Relaxed structures: Hf2TiSe6

In Hf2TiSe6, a fraction x of the Se atoms was replaced by S. Every composition used one cell of 9 atoms with 6 of these sites, and the atoms and the lattice relaxed.

Hf2TiSe6 (R-3), relaxed in vdW-DF2 (VASP):
{"group": "R-3", "cell": {"a": 6.623, "c": 19.234}, "sites": [["Hf", "6c", 0, 0, 0.3332], ["Se", "18f", 0.0002, 0.6757, 0.0814], ["Ti", "3a", 0, 0, 0]]}

Hf2TiSe6 (R-3), relaxed in HSE06+D3(BJ) (VASP):
{"group": "R-3", "cell": {"a": 6.274, "c": 17.708}, "sites": [["Hf", "6c", 0, 0, 0.3331], ["Se", "18f", 0.0007, 0.3232, 0.0874], ["Ti", "3a", 0, 0, 0]]}

Hf2TiSe4S2 (P-1), relaxed in rVV10 (our DFT code):
{"group": "P-1", "cell": {"a": 6.371, "b": 6.388, "c": 7.093, "alpha": 63.36, "beta": 89.83, "gamma": 60.1}, "sites": [["Hf", "2i", 0.3367, 0.3263, 0.9984], ["S", "2i", 0.3961, 0.8482, 0.2307], ["Se", "2i", 0.0907, 0.5006, 0.262], ["Se", "2i", 0.2378, 0.8469, 0.7379], ["Ti", "1a", 0, 0, 0]]}

Hf2TiSe4S2 (P-1), relaxed in HSE06+D3(BJ) (VASP):
{"group": "P-1", "cell": {"a": 6.194, "b": 6.209, "c": 6.838, "alpha": 63.0, "beta": 89.81, "gamma": 60.1}, "sites": [["Hf", "2i", 0.3361, 0.3273, 0.9981], ["S", "2i", 0.3986, 0.842, 0.2394], ["Se", "2i", 0.093, 0.4968, 0.268], ["Se", "2i", 0.2355, 0.8526, 0.732], ["Ti", "1a", 0, 0, 0]]}

Hf2TiSe3S3 (P1), relaxed in rVV10 (our DFT code):
9
Lattice="-3.1686 -1.7819 -6.0018 0.0131 3.7182 -6.0559 3.1747 -1.7703 -6.0086" pbc="T T T"
Hf -0.041 0.111 -12.079
S -2.148 0.17 -10.648
Se 1.156 1.935 -10.478
Se 1.041 -1.744 -10.441
Se -1.032 1.928 -7.656
S 2.163 -0.024 -7.454
S -1.112 -1.767 -7.435
Ti -3.147 -1.781 -6.031
Hf 0.028 0.054 -6.045

Hf2TiSe3S3 (P1), relaxed in vdW-DF2 (VASP):
9
Lattice="-3.236 -1.8176 -6.2365 0.0148 3.8041 -6.2967 3.2472 -1.807 -6.2458" pbc="T T T"
Hf -0.045 0.122 -12.56
S -2.187 0.173 -11.138
Se 1.183 1.984 -10.957
Se 1.076 -1.77 -10.917
Se -1.057 1.968 -7.896
S -1.125 -1.804 -7.658
S 2.212 -0.021 -7.679
Ti -3.218 -1.812 -6.257
Hf 0.029 0.061 -6.29

Hf2TiSe3S3 (P1), relaxed in HSE06+D3(BJ) (VASP):
9
Lattice="-3.0853 -1.7412 -5.7739 0.0088 3.6092 -5.8169 3.0848 -1.7307 -5.7768" pbc="T T T"
Hf -0.041 0.092 -11.614
S -2.095 0.151 -10.19
Se 0.999 -1.717 -10.008
Se 1.117 1.865 -10.037
Se -1.001 1.872 -7.388
S -1.092 -1.724 -7.196
S 2.101 -0.033 -7.209
Ti -3.063 -1.742 -5.793
Hf 0.023 0.043 -5.809

Hf2TiSeS5 (P1), relaxed in rVV10 (our DFT code):
9
Lattice="-3.1328 -1.7978 -5.8805 0.0047 3.6358 -5.8952 3.1328 -1.7924 -5.8822" pbc="T T T"
Ti 0.01 -3.574 -11.75
Hf -0.022 0.027 -11.738
S 1.018 -1.818 -10.316
S -2.139 0.091 -10.322
S 1.132 1.828 -10.327
Se -1.006 1.88 -7.491
S -1.106 -1.795 -7.298
S 2.121 -0.038 -7.303
Hf 0.012 -0.009 -5.849

Hf2TiSeS5 (P1), relaxed in HSE06+D3(BJ) (VASP):
9
Lattice="-3.0515 -1.751 -5.6703 0.004 3.541 -5.6841 3.0513 -1.7463 -5.6716" pbc="T T T"
Ti 0.011 -3.479 -11.332
Hf -0.02 0.028 -11.323
S 0.984 -1.777 -9.91
S -2.083 0.092 -9.915
S 1.105 1.779 -9.921
Se -0.978 1.831 -7.247
S -1.081 -1.748 -7.077
S 2.066 -0.043 -7.081
Hf 0.011 -0.005 -5.64

Hf2TiS6 (R-3), relaxed in r2SCAN+D3(BJ) (our DFT code):
{"group": "R-3", "cell": {"a": 6.165, "c": 17.444}, "sites": [["Hf", "6c", 0, 0, 0.3332], ["S", "18f", 0.0003, 0.3227, 0.0817], ["Ti", "3a", 0, 0, 0]]}

Hf2TiS6 (R-3), relaxed in rVV10 (our DFT code):
{"group": "R-3", "cell": {"a": 6.231, "c": 17.416}, "sites": [["Hf", "6c", 0, 0, 0.3332], ["S", "18f", 0.0003, 0.3226, 0.0828], ["Ti", "3a", 0, 0, 0]]}

Hf2TiS6 (R-3), relaxed in vdW-DF2 (VASP):
{"group": "R-3", "cell": {"a": 6.353, "c": 18.026}, "sites": [["Hf", "6c", 0, 0, 0.3332], ["S", "18f", 0.0003, 0.6768, 0.0796], ["Ti", "3a", 0, 0, 0]]}

Hf2TiS6 (R-3), relaxed in HSE06+D3(BJ) (VASP):
{"group": "R-3", "cell": {"a": 6.073, "c": 16.815}, "sites": [["Hf", "6c", 0, 0, 0.3331], ["S", "18f", 0.0006, 0.3221, 0.0849], ["Ti", "3a", 0, 0, 0]]}
